Relaxed structures: PtPd

The outermost plane of Pt on both faces of a (101) film of PtPd was replaced by Co, Ru or Au. The film has 12 atoms in its cell. They relaxed, at the in-plane lattice that an earlier step gave it.

A (101) film of PtPd, about 14 Å thick ({111} on the underlying cubic axes), relaxed in PBEsol (VASP):
12
Lattice="4.7638 0 0 0 2.7527 0 0 0 24.2329" pbc="T T F"
Pt 3.137 0 6.544
Pd 0.757 1.376 6.461
Pt 1.574 0 8.763
Pd 3.966 1.376 8.762
Pt 4.756 0 10.994
Pd 2.378 1.376 11.002
Pt 3.162 0 13.239
Pd 0.776 1.376 13.231
Pt 1.581 0 15.47
Pd 3.952 1.376 15.471
Pt 0.018 0 17.689
Pd 2.397 1.376 17.772

A (101) film of PtPd, about 14 Å thick ({111} on the underlying cubic axes), with Co for the outermost Pt, spin-polarized, relaxed in PBEsol (VASP):
12
Lattice="4.7638 0 0 0 2.7527 0 0 0 24.3372" pbc="T T F"
Pd 0.801 1.376 6.571
Co 3.131 0 6.771
Pt 1.579 0 8.784
Pd 3.953 1.376 8.755
Pt 4.75 0 11.045
Pd 2.369 1.376 11.03
Pt 3.168 0 13.292
Pd 0.785 1.376 13.307
Pt 1.575 0 15.553
Pd 3.966 1.376 15.582
Co 0.024 0 17.566
Pd 2.354 1.376 17.766

A (101) film of PtPd, about 14 Å thick ({111} on the underlying cubic axes), with Ru for the outermost Pt, spin-polarized, relaxed in PBEsol (VASP):
12
Lattice="4.7638 0 0 0 2.7527 0 0 0 24.3372" pbc="T T F"
Pd 0.752 1.376 6.507
Ru 3.133 0 6.703
Pt 1.616 0 8.769
Pd 3.998 1.376 8.79
Pt 0.023 0 11.033
Pd 2.4 1.376 11.042
Pt 3.132 0 13.304
Pd 0.755 1.376 13.295
Pd 3.92 1.376 15.547
Pt 1.539 0 15.568
Ru 0.022 0 17.634
Pd 2.402 1.376 17.83

A (101) film of PtPd, about 14 Å thick ({111} on the underlying cubic axes), with Au for the outermost Pt, relaxed in PBEsol (VASP):
12
Lattice="4.7638 0 0 0 2.7527 0 0 0 24.3372" pbc="T T F"
Au 3.191 0 6.428
Pd 0.814 1.376 6.556
Pt 1.542 0 8.822
Pd 3.928 1.376 8.786
Pd 2.355 1.376 11.038
Pt 4.732 0 11.062
Pt 3.186 0 13.275
Pd 0.8 1.376 13.299
Pt 1.612 0 15.515
Pd 3.99 1.376 15.551
Pd 2.341 1.376 17.781
Au 4.727 0 17.91
